Relaxed structures: Cd2Zn2S3Se

One point defect at a time was put into Cd2Zn2S3Se: S vacancy (next to 4 Cd); S-on-Se antisite; Cd vacancy (site 1 of 2). The perfect cell has 32 atoms. Its lattice was held, and the atoms relaxed.

Cd2Zn2S3Se (R3m), relaxed in r2SCAN+D3(BJ):
{"group": "R3m", "cell": {"a": 3.999, "c": 39.601}, "sites": [["Cd", "3a", 0, 0, 0.7516], ["Cd", "3a", 0, 0, 0.9969], ["S", "3a", 0, 0, 0.4424], ["S", "3a", 0, 0, 0.6881], ["S", "3a", 0, 0, 0.9331], ["Se", "3a", 0, 0, 0.1879], ["Zn", "3a", 0, 0, 0.2494], ["Zn", "3a", 0, 0, 0.5007]]}

A neutral S vacancy (next to 4 Cd) in Cd2Zn2S3Se (R3m), 32-atom cell, relaxed in r2SCAN:
{"group": "R3m", "cell": {"a": 8.042, "c": 39.782}, "sites": [["Cd", "3a", 0, 0, 0.7395], ["Cd", "3a", 0, 0, 0.9978], ["Cd", "9b", 0.0026, 0.5013, 0.7516], ["Cd", "9b", 0.1881, 0.3761, 0.3344], ["S", "3a", 0, 0, 0.4421], ["S", "3a", 0, 0, 0.9336], ["S", "9b", 0.0138, 0.5069, 0.4399], ["S", "9b", 0.1689, 0.3378, 0.2691], ["S", "9b", 0.1693, 0.3386, 0.0209], ["Se", "3a", 0, 0, 0.1877], ["Se", "9b", 0, 0.5, 0.1879], ["Zn", "3a", 0, 0, 0.2516], ["Zn", "3a", 0, 0, 0.5004], ["Zn", "9b", 0.0009, 0.5004, 0.2499], ["Zn", "9b", 0.0031, 0.5016, 0.4993]]}

A neutral S vacancy (next to 4 Cd) in Cd2Zn2S3Se (R3m), 32-atom cell, relaxed in PBEsol:
{"group": "R3m", "cell": {"a": 7.984, "c": 39.454}, "sites": [["Cd", "3a", 0, 0, 0.0019], ["Cd", "3a", 0, 0, 0.2616], ["Cd", "9b", 0.0425, 0.5213, 0.9987], ["Cd", "9b", 0.1683, 0.3366, 0.5817], ["S", "3a", 0, 0, 0.0662], ["S", "3a", 0, 0, 0.5582], ["S", "9b", 0.0047, 0.5023, 0.064], ["S", "9b", 0.0053, 0.5027, 0.3124], ["S", "9b", 0.1744, 0.3488, 0.8938], ["Se", "3a", 0, 0, 0.8124], ["Se", "9b", 0, 0.5, 0.8121], ["Zn", "3a", 0, 0, 0.4997], ["Zn", "3a", 0, 0, 0.7481], ["Zn", "9b", 0.1671, 0.3341, 0.0831], ["Zn", "9b", 0.1684, 0.3367, 0.8343]]}

A neutral S vacancy (next to 4 Cd) in Cd2Zn2S3Se (R3m), 32-atom cell, relaxed in r2SCAN+D3(BJ):
{"group": "R3m", "cell": {"a": 7.997, "c": 39.601}, "sites": [["Cd", "3a", 0, 0, 0.7384], ["Cd", "3a", 0, 0, 0.9978], ["Cd", "9b", 0.0031, 0.5016, 0.7516], ["Cd", "9b", 0.1896, 0.3792, 0.3347], ["S", "3a", 0, 0, 0.4421], ["S", "3a", 0, 0, 0.9336], ["S", "9b", 0.0157, 0.5078, 0.4398], ["S", "9b", 0.169, 0.338, 0.2693], ["S", "9b", 0.1697, 0.3394, 0.0208], ["Se", "3a", 0, 0, 0.1877], ["Se", "9b", 0.1667, 0.3333, 0.5213], ["Zn", "3a", 0, 0, 0.2519], ["Zn", "3a", 0, 0, 0.5004], ["Zn", "9b", 0.0009, 0.5004, 0.25], ["Zn", "9b", 0.0033, 0.5016, 0.4992]]}

A neutral S-on-Se antisite in Cd2Zn2S3Se (R3m), 32-atom cell, relaxed in r2SCAN:
{"group": "R3m", "cell": {"a": 8.042, "c": 39.782}, "sites": [["Cd", "3a", 0, 0, 0.7528], ["Cd", "3a", 0, 0, 0.9969], ["Cd", "9b", 0.0001, 0.5, 0.7515], ["Cd", "9b", 0.167, 0.3339, 0.3301], ["S", "3a", 0, 0, 0.1879], ["S", "3a", 0, 0, 0.4423], ["S", "3a", 0, 0, 0.6886], ["S", "3a", 0, 0, 0.9331], ["S", "9b", 0.0014, 0.5007, 0.9327], ["S", "9b", 0.1668, 0.3335, 0.0213], ["S", "9b", 0.1678, 0.3356, 0.7763], ["Se", "9b", 0.167, 0.3339, 0.521], ["Zn", "3a", 0, 0, 0.2474], ["Zn", "3a", 0, 0, 0.5008], ["Zn", "9b", 0.0004, 0.5002, 0.2492], ["Zn", "9b", 0.1718, 0.3435, 0.8348]]}

A neutral S-on-Se antisite in Cd2Zn2S3Se (R3m), 32-atom cell, relaxed in PBEsol:
{"group": "R3m", "cell": {"a": 7.984, "c": 39.454}, "sites": [["Cd", "3a", 0, 0, 0.003], ["Cd", "3a", 0, 0, 0.2474], ["Cd", "9b", 0.0006, 0.5003, 0.0032], ["Cd", "9b", 0.1667, 0.3334, 0.5819], ["S", "3a", 0, 0, 0.0668], ["S", "3a", 0, 0, 0.3115], ["S", "3a", 0, 0, 0.5579], ["S", "3a", 0, 0, 0.8121], ["S", "9b", 0.0002, 0.5001, 0.3121], ["S", "9b", 0.0022, 0.5011, 0.5573], ["S", "9b", 0.1674, 0.3347, 0.4005], ["Se", "9b", 0.0007, 0.5004, 0.8123], ["Zn", "3a", 0, 0, 0.4993], ["Zn", "3a", 0, 0, 0.7524], ["Zn", "9b", 0.0105, 0.5053, 0.4986], ["Zn", "9b", 0.1669, 0.3337, 0.0839]]}

A neutral S-on-Se antisite in Cd2Zn2S3Se (R3m), 32-atom cell, relaxed in r2SCAN+D3(BJ):
{"group": "R3m", "cell": {"a": 7.997, "c": 39.601}, "sites": [["Cd", "3a", 0, 0, 0.7528], ["Cd", "3a", 0, 0, 0.9968], ["Cd", "9b", 0.0001, 0.5001, 0.7514], ["Cd", "9b", 0.167, 0.3341, 0.33], ["S", "3a", 0, 0, 0.188], ["S", "3a", 0, 0, 0.4423], ["S", "3a", 0, 0, 0.6887], ["S", "3a", 0, 0, 0.933], ["S", "9b", 0.0014, 0.5007, 0.9326], ["S", "9b", 0.1668, 0.3336, 0.0213], ["S", "9b", 0.1678, 0.3357, 0.7764], ["Se", "9b", 0.167, 0.334, 0.521], ["Zn", "3a", 0, 0, 0.2474], ["Zn", "3a", 0, 0, 0.5008], ["Zn", "9b", 0.0003, 0.5002, 0.2492], ["Zn", "9b", 0.1718, 0.3436, 0.8349]]}

A neutral Cd vacancy (site 1 of 2) in Cd2Zn2S3Se (R3m), 32-atom cell, spin-polarized, relaxed in r2SCAN:
{"group": "R3m", "cell": {"a": 8.042, "c": 39.782}, "sites": [["Cd", "3a", 0, 0, 0.7516], ["Cd", "9b", 0.0006, 0.5003, 0.749], ["Cd", "9b", 0.0068, 0.5034, 0.9989], ["S", "3a", 0, 0, 0.4416], ["S", "3a", 0, 0, 0.6882], ["S", "3a", 0, 0, 0.932], ["S", "9b", 0.0185, 0.5093, 0.6865], ["S", "9b", 0.1669, 0.3338, 0.2672], ["S", "9b", 0.1677, 0.3355, 0.7756], ["Se", "3a", 0, 0, 0.1884], ["Se", "9b", 0.0001, 0.5, 0.1881], ["Zn", "3a", 0, 0, 0.2507], ["Zn", "3a", 0, 0, 0.5001], ["Zn", "9b", 0.167, 0.334, 0.8337], ["Zn", "9b", 0.1683, 0.3365, 0.5845]]}

A neutral Cd vacancy (site 1 of 2) in Cd2Zn2S3Se (R3m), 32-atom cell, spin-polarized, relaxed in PBEsol:
{"group": "R3m", "cell": {"a": 7.984, "c": 39.454}, "sites": [["Cd", "3a", 0, 0, 0.2487], ["Cd", "9b", 0.1669, 0.3338, 0.5848], ["Cd", "9b", 0.1714, 0.3428, 0.3341], ["S", "3a", 0, 0, 0.0666], ["S", "3a", 0, 0, 0.3121], ["S", "3a", 0, 0, 0.5589], ["S", "9b", 0.0005, 0.5003, 0.0658], ["S", "9b", 0.0023, 0.5012, 0.5581], ["S", "9b", 0.1784, 0.3567, 0.6472], ["Se", "3a", 0, 0, 0.8116], ["Se", "9b", 0.1669, 0.3338, 0.1451], ["Zn", "3a", 0, 0, 0.5003], ["Zn", "3a", 0, 0, 0.7488], ["Zn", "9b", 0.0003, 0.5001, 0.4997], ["Zn", "9b", 0.0059, 0.503, 0.7484]]}

A neutral Cd vacancy (site 1 of 2) in Cd2Zn2S3Se (R3m), 32-atom cell, spin-polarized, relaxed in r2SCAN+D3(BJ):
{"group": "R3m", "cell": {"a": 7.997, "c": 39.601}, "sites": [["Cd", "3a", 0, 0, 0.7516], ["Cd", "9b", 0.0009, 0.5005, 0.7486], ["Cd", "9b", 0.0081, 0.5041, 0.9989], ["S", "3a", 0, 0, 0.4414], ["S", "3a", 0, 0, 0.6882], ["S", "3a", 0, 0, 0.9331], ["S", "9b", 0.0234, 0.5117, 0.686], ["S", "9b", 0.1669, 0.3338, 0.2672], ["S", "9b", 0.1679, 0.3359, 0.7756], ["Se", "3a", 0, 0, 0.1885], ["Se", "9b", 0.0002, 0.5001, 0.1883], ["Zn", "3a", 0, 0, 0.2509], ["Zn", "3a", 0, 0, 0.4999], ["Zn", "9b", 0.1669, 0.3338, 0.8338], ["Zn", "9b", 0.169, 0.338, 0.5848]]}
